Relaxed structures: Mg2SnGeN4

In Mg2SnGeN4, a fraction x of the Ge atoms was replaced by Si. Every composition used one cell of 16 atoms with 2 of these sites, and the atoms and the lattice relaxed.

Mg4Sn2SiGeN8 (P1), relaxed in PBEsol (VASP):
16
Lattice="-5.2851 -0.0006 0.0022 -0.0007 -5.6571 0.0051 5.268 -0.0054 6.6943" pbc="T T T"
N -4.71 -4.605 0.641
Sn -2.635 -4.677 0.824
Mg 0.027 -0.986 0.801
N -2.065 -0.994 0.951
Mg 0.029 -3.735 2.517
N -2.072 -3.619 2.502
Ge -2.656 -1.847 2.512
N 0.769 -1.794 2.528
N -2.071 -1.011 4.074
Mg 2.658 -4.661 4.197
Sn 0.002 -0.969 4.233
N 0.557 -4.635 4.394
N 0.561 -2.144 5.845
N 3.513 -3.85 5.875
Si -0.016 -3.814 5.863
Mg 2.661 -1.963 5.858
